Relaxed structures: Ti2Nb2CN3

In Ti2Nb2CN3, one Ti atom in 8 (next to 6 N) was replaced by V or Sn. All runs used one cell of 32 atoms, in which the atoms and the lattice relaxed.

V substituting for Ti (next to 6 N) in Ti2Nb2CN3 (Pmmm), 1 in 8, spin-polarized, relaxed in PBEsol (VASP):
{"group": "Fmmm", "cell": {"a": 8.59, "b": 12.236, "c": 12.266}, "sites": [["C", "8d", 0.25, 0, 0.25], ["C", "8f", 0.25, 0.25, 0.25], ["N", "8e", 0.25, 0.25, 0], ["N", "8g", 0.2497, 0, 0], ["N", "16m", 0, 0.1245, 0.1242], ["N", "16m", 0, 0.125, 0.3754], ["Nb", "32p", 0.2496, 0.125, 0.1286], ["Ti", "4b", 0, 0, 0.5], ["Ti", "8c", 0, 0.25, 0.25], ["Ti", "8h", 0, 0.2497, 0.5], ["Ti", "8i", 0, 0, 0.2503], ["V", "4a", 0, 0, 0]]}

Sn substituting for Ti (next to 6 N) in Ti2Nb2CN3 (Pmmm), 1 in 8, relaxed in PBEsol (VASP):
{"group": "Fmmm", "cell": {"a": 8.676, "b": 12.33, "c": 12.389}, "sites": [["C", "8d", 0.25, 0, 0.25], ["C", "8f", 0.25, 0.25, 0.25], ["N", "8e", 0.25, 0.25, 0], ["N", "8g", 0.2483, 0, 0.5], ["N", "16m", 0, 0.1245, 0.3748], ["N", "16m", 0, 0.1272, 0.1245], ["Nb", "32p", 0.2444, 0.1283, 0.3689], ["Sn", "4a", 0, 0, 0], ["Ti", "4b", 0, 0, 0.5], ["Ti", "8c", 0, 0.25, 0.25], ["Ti", "8h", 0, 0.2396, 0.5], ["Ti", "8i", 0, 0, 0.259]]}
